Relaxed structures: MgHg2SSe2

Films of MgHg2SSe2 were cut with (010), (100) or (110) faces. Each has the bulk's composition, and bare surfaces. Indices refer to the conventional cell of the ordered crystal (Cmc21). The in-plane lattice was held at the bulk's, and all atoms relaxed.

The (010) surface of MgHg2SSe2 (Cmc21), 10.9 Å film, relaxed in HSE06:
36
Lattice="6.942 0 0 0 12.7467 0 0 0 21.741" pbc="T T F"
S 5.902 6.373 6.316
Se 6.058 1.968 6.361
Se 6.058 10.779 6.361
Hg 3.695 2.068 7.25
Mg 3.713 6.373 7.178
Hg 3.695 10.679 7.25
Hg 6.641 4.267 7.437
Hg 6.641 8.48 7.437
Se 2.432 4.285 7.84
Se 2.432 8.461 7.84
Mg 6.844 0 7.852
S 2.405 0 8.025
S 5.825 0 10.11
Se 5.925 4.331 10.142
Se 5.925 8.415 10.142
Mg 3.354 0 10.312
Hg 3.265 4.271 10.449
Hg 3.265 8.476 10.449
Hg 6.737 2.103 11.292
Hg 6.737 10.644 11.292
Mg 6.826 6.373 11.429
Se 2.453 2.042 11.599
S 2.354 6.373 11.631
Se 2.453 10.705 11.599
S 5.876 6.373 13.716
Se 5.903 2.088 13.902
Mg 3.373 6.373 13.889
Se 5.903 10.659 13.902
Hg 3.171 2.106 14.305
Hg 3.171 10.64 14.305
Hg 0.224 4.305 14.491
Hg 0.224 8.441 14.491
Mg 0.242 0 14.563
S 2.431 0 15.426
Se 2.587 4.406 15.381
Se 2.587 8.341 15.381

The (010) surface of MgHg2SSe2 (Cmc21), 10.9 Å film, relaxed in PBEsol:
36
Lattice="6.9111 0 0 0 12.6618 0 0 0 21.741" pbc="T T F"
S 5.906 6.331 6.325
Se 6.038 1.955 6.372
Se 6.038 10.707 6.372
Hg 3.701 2.051 7.311
Mg 3.743 6.331 7.272
Hg 3.701 10.611 7.311
Hg 6.588 4.238 7.482
Hg 6.588 8.424 7.482
Mg 6.812 0 7.879
Se 2.401 4.248 7.859
Se 2.401 8.414 7.859
S 2.398 0 8.046
S 5.804 0 10.129
Se 5.887 4.294 10.136
Se 5.887 8.368 10.136
Mg 3.343 0 10.325
Hg 3.234 4.245 10.428
Hg 3.234 8.417 10.428
Hg 6.689 2.086 11.314
Hg 6.689 10.576 11.314
Mg 6.798 6.331 11.416
Se 2.431 2.037 11.605
S 2.348 6.331 11.612
Se 2.431 10.625 11.605
S 5.853 6.331 13.695
Se 5.857 2.083 13.883
Mg 3.356 6.331 13.862
Se 5.857 10.579 13.883
Hg 3.132 2.093 14.257
Hg 3.132 10.569 14.257
Hg 0.245 4.28 14.431
Hg 0.245 8.382 14.431
Mg 0.287 0 14.47
S 2.451 0 15.417
Se 2.582 4.376 15.369
Se 2.582 8.286 15.369

The (010) surface of MgHg2SSe2 (Cmc21), 10.9 Å film, relaxed in r2SCAN:
36
Lattice="6.9458 0 0 0 12.7565 0 0 0 21.741" pbc="T T F"
S 5.894 6.378 6.296
Se 6.067 1.954 6.353
Se 6.067 10.803 6.353
Mg 3.715 6.378 7.204
Hg 3.714 2.082 7.282
Hg 3.714 10.675 7.282
Hg 6.631 4.266 7.414
Hg 6.631 8.49 7.414
Mg 6.859 0 7.858
Se 2.422 4.293 7.851
Se 2.422 8.463 7.851
S 2.403 0 8.04
S 5.819 0 10.099
Se 5.93 4.344 10.13
Se 5.93 8.412 10.13
Mg 3.357 0 10.316
Hg 3.272 4.268 10.467
Hg 3.272 8.489 10.467
Hg 6.745 2.111 11.274
Hg 6.745 10.646 11.274
Mg 6.829 6.378 11.425
Se 2.458 2.034 11.612
S 2.346 6.378 11.642
Se 2.458 10.723 11.612
S 5.876 6.378 13.701
Se 5.895 2.085 13.89
Mg 3.386 6.378 13.883
Se 5.895 10.672 13.89
Hg 3.158 2.112 14.327
Hg 3.158 10.644 14.327
Mg 0.242 0 14.538
Hg 0.24 4.296 14.46
Hg 0.24 8.46 14.46
S 2.421 0 15.445
Se 2.594 4.425 15.388
Se 2.594 8.332 15.388

The (100) surface of MgHg2SSe2 (Cmc21), 12.7 Å film, relaxed in HSE06:
24
Lattice="7.3421 0.0002 0 -0.0002 6.942 0 0 0 23.4335" pbc="T T F"
Se 1.403 2.541 6.322
Se 5.939 6.012 6.322
Hg 0.834 0.129 6.982
Hg 6.507 3.6 6.982
S 4.824 2.397 8.522
Mg 2.573 3.392 8.452
S 2.518 5.868 8.522
Mg 4.768 6.863 8.452
Se 1.262 2.452 10.516
Se 6.08 5.923 10.516
Hg 6.03 3.228 10.663
Hg 1.312 6.699 10.663
Hg 2.359 3.228 12.77
Hg 4.983 6.699 12.77
Se 4.933 2.452 12.918
Se 2.409 5.923 12.918
S 1.153 2.397 14.912
S 6.189 5.868 14.912
Mg 6.244 3.392 14.982
Mg 1.097 6.863 14.982
Hg 4.506 0.129 16.451
Hg 2.836 3.6 16.451
Se 5.074 2.541 17.112
Se 2.268 6.012 17.112

The (100) surface of MgHg2SSe2 (Cmc21), 12.7 Å film, relaxed in PBEsol:
24
Lattice="7.2978 0.0005 0 0.0001 6.9111 0 0 0 23.4335" pbc="T T F"
Se 1.382 2.535 6.346
Se 5.916 5.991 6.345
Hg 0.83 0.139 7.059
Hg 6.467 3.595 7.059
S 4.786 2.389 8.547
Mg 2.538 3.377 8.477
S 2.512 5.844 8.547
Mg 4.759 6.832 8.477
Se 1.241 2.427 10.531
Se 6.057 5.883 10.531
Hg 5.989 3.21 10.667
Hg 1.309 6.665 10.667
Hg 2.34 3.209 12.767
Hg 4.958 6.665 12.767
Se 4.89 2.427 12.903
Se 2.408 5.883 12.903
S 1.138 2.389 14.887
S 6.16 5.845 14.887
Mg 6.187 3.377 14.956
Mg 1.111 6.832 14.956
Hg 4.479 0.14 16.375
Hg 2.818 3.595 16.375
Se 5.031 2.535 17.088
Se 2.267 5.99 17.088

The (100) surface of MgHg2SSe2 (Cmc21), 12.7 Å film, relaxed in r2SCAN:
24
Lattice="7.3437 0.0002 0 -0.0002 6.9458 0 0 0 23.4335" pbc="T T F"
Se 1.417 2.546 6.324
Se 5.926 6.019 6.324
Hg 0.812 0.141 7.007
Hg 6.531 3.614 7.007
S 4.82 2.391 8.523
Mg 2.581 3.396 8.455
S 2.523 5.864 8.523
Mg 4.763 6.869 8.455
Se 1.26 2.45 10.5
Se 6.083 5.923 10.5
Hg 6.022 3.223 10.674
Hg 1.322 6.695 10.674
Hg 2.35 3.223 12.76
Hg 4.994 6.695 12.76
Se 4.932 2.451 12.933
Se 2.412 5.923 12.933
S 1.148 2.391 14.911
S 6.195 5.864 14.911
Mg 6.253 3.396 14.979
Mg 1.091 6.869 14.979
Hg 4.484 0.141 16.426
Hg 2.859 3.613 16.426
Se 5.089 2.546 17.11
Se 2.254 6.019 17.11

The (110) surface of MgHg2SSe2 (Cmc21), 12.6 Å film, relaxed in HSE06:
24
Lattice="7.355 0.0001 0 -0.0001 6.942 0 0 0 23.7355" pbc="T T F"
Se 0.488 2.577 6.372
S 3.216 5.85 6.395
Hg 1.236 0.225 6.901
Mg 2.649 3.655 7.09
Hg 4.388 6.668 8.486
Se 4.225 2.442 8.662
Hg 6.777 3.274 8.692
Se 6.912 5.971 8.726
Se 3.015 5.933 10.729
S 0.543 2.395 10.867
Hg 2.986 3.247 10.918
Mg 0.593 6.871 10.923
Mg 6.8 3.399 12.812
Hg 4.407 6.718 12.819
S 6.85 5.866 12.868
Se 4.378 2.462 13.007
Se 0.482 2.5 15.009
Hg 0.616 6.745 15.043
Se 3.168 5.914 15.074
Hg 3.004 3.198 15.25
Mg 4.744 0.186 16.646
Hg 6.155 3.697 16.837
S 4.176 2.379 17.342
Se 6.904 6.048 17.364

The (110) surface of MgHg2SSe2 (Cmc21), 12.6 Å film, relaxed in PBEsol:
24
Lattice="7.3072 0.0002 0 0.0001 6.9111 0 0 0 23.7355" pbc="T T F"
S 3.309 5.798 6.438
Se 0.412 2.598 6.461
Hg 1.51 0.403 6.775
Mg 2.498 3.74 7.318
Se 6.998 5.934 8.616
Hg 4.484 6.591 8.561
Se 4.189 2.392 8.686
Hg 6.692 3.289 8.837
Se 3.027 5.851 10.707
S 0.53 2.344 10.92
Hg 2.967 3.17 10.922
Mg 0.597 6.791 10.862
S 6.814 5.8 12.816
Hg 4.377 6.625 12.814
Mg 6.747 3.335 12.874
Se 4.318 2.395 13.028
Hg 0.651 6.743 14.9
Se 3.155 5.846 15.05
Se 0.348 2.477 15.119
Hg 2.862 3.134 15.176
Mg 4.845 0.281 16.42
Hg 5.837 3.855 16.959
S 4.037 2.341 17.298
Se 6.932 6.051 17.276

The (110) surface of MgHg2SSe2 (Cmc21), 12.6 Å film, relaxed in r2SCAN:
24
Lattice="7.3597 0.0001 0 -0.0001 6.9458 0 0 0 23.7355" pbc="T T F"
Se 0.419 2.617 6.422
S 3.343 5.828 6.41
Hg 1.568 0.441 6.677
Mg 2.53 3.749 7.212
Se 4.182 2.412 8.628
Se 7.044 5.961 8.613
Hg 4.523 6.603 8.58
Hg 6.702 3.311 8.827
Se 3.026 5.891 10.725
S 0.521 2.333 10.916
Hg 2.982 3.179 10.905
Mg 0.588 6.813 10.86
S 6.876 5.806 12.819
Hg 4.416 6.652 12.831
Mg 6.809 3.34 12.876
Se 4.371 2.418 13.011
Hg 0.695 6.784 14.909
Se 0.354 2.488 15.123
Se 3.215 5.885 15.108
Hg 2.875 3.13 15.156
Mg 4.868 0.276 16.524
Hg 5.83 3.913 17.059
S 4.055 2.355 17.326
Se 6.979 6.09 17.314
